Relaxed structures: SrTe

Films of SrTe were cut with (001) or (110) faces. Each has the bulk's composition, and bare surfaces. The in-plane lattice was held at the bulk's, and all atoms relaxed.

The (001) surface of SrTe (Fm-3m), 13.4 Å film, relaxed in r2SCAN (GPAW):
8
Lattice="4.7396 0 0 0 4.7396 0 0 0 23.0659" pbc="T T F"
Te 0 0 6.439
Sr 2.37 2.37 6.604
Sr 0 0 9.815
Te 2.37 2.37 9.886
Te 0 0 13.18
Sr 2.37 2.37 13.25
Sr 0 0 16.462
Te 2.37 2.37 16.627

The (110) surface of SrTe (Fm-3m), 11.9 Å film, relaxed in r2SCAN (GPAW):
10
Lattice="4.7396 0 0 0 6.7028 0 0 0 22.4902" pbc="T T F"
Te 2.37 0 6.453
Sr 2.37 3.351 6.696
Sr 0 0 8.772
Te 0 3.351 8.878
Te 2.37 0 11.245
Sr 2.37 3.351 11.245
Te 0 3.351 13.612
Sr 0 0 13.718
Sr 2.37 3.351 15.794
Te 2.37 0 16.037
